Crystal record: Mn3SiC (I4/mcm)

This crystal was modelled from Mn3GeC (I4/mcm) by replacing Ge by Si.

PBEsol: plane-wave DFT (our DFT code), gave the structure
HSE06: hybrid DFT (our DFT code), relaxed for itself
MACE-MPA-0: machine-learned potential, relaxed for itself

Computing times, on virtual CPUs of a shared AMD EPYC server
Method | k-points | One run
PBEsol (our DFT code) | 8×8×8 | 68 s on 1 CPU
r2SCAN (VASP) | 8×8×8 | not given
HSE06 (our DFT code) | 8×8×8 | 2.6 min on 16 CPUs
MACE-MPA-0 | n/a | under 1 s on 1 CPU
PBEsol+DMFT (w2dynamics) | 10×10×10 | not given
One run is the wall time to compute the 10-atom cell from scratch, at fixed geometry with those k-points, plus any analysis of its bands, orbitals and charges, which differs between methods. DMFT's k-points and times are for primitive cells, which can have fewer atoms, and one run covers its bands and all the iterations of its loop.

The formation energy's elemental references include diamond-cubic C and antiferromagnetic fcc Mn. HSE06 tends to make a metal's bands too wide and its moments too large, so a GGA is often nearer to measurement. The density of states is a broadened average over interpolated bands, and can be 20% or more from the value at the Fermi level itself. Bulk Mn3SiC was computed with parallel spins. At its relaxed geometry under PBEsol, the lower of two antiparallel starts ends about 60 meV per magnetic atom higher, and no other order was tried.

The crystal is tetragonal (I4/mcm). Its primitive cell in JSON:
{"lattice_angstrom": [[-2.5603, 2.5603, 3.8738], [2.5603, -2.5603, 3.8738], [2.5603, 2.5603, -3.8738]], "species": ["C", "C", "Mn", "Mn", "Mn", "Mn", "Mn", "Mn", "Si", "Si"], "fractional": [[0.0, 0.0, 0.0], [0.5, 0.5, 0.0], [0.25, 0.25, 0.0], [0.75, 0.75, 0.0], [0.6762, 0.1762, 0.8525], [0.3238, 0.8238, 0.1475], [0.1762, 0.3238, 0.5], [0.8238, 0.6762, 0.5], [0.75, 0.25, 0.5], [0.25, 0.75, 0.5]]}

Property | Method and value
Formation energy (eV/atom) | MACE-MPA-0 gives −0.275
Spin moment per atom (μB) | HSE06 gives 1.68
Volume per atom (Å³) | MACE-MPA-0 gives 10.40
Bulk modulus (GPa) | MACE-MPA-0 gives 178
Density of states within 0.4 eV of E_F (states/eV per atom) | HSE06 gives 0.44

Dynamical mean-field theory (PBEsol+DMFT in w2dynamics; U = 6 eV and J = 0.76 eV on Mn d) describes the paramagnet at 600 K. Such results depend on U and J. The paramagnet is a metal whose quasiparticles are damped, so its mass enhancement is rough. It has a mass enhancement of 2.2 and unscreened d moments of up to 0.8 μB.

At 0 K, MACE-MPA-0 finds no imaginary vibration in a supercell of 80 atoms.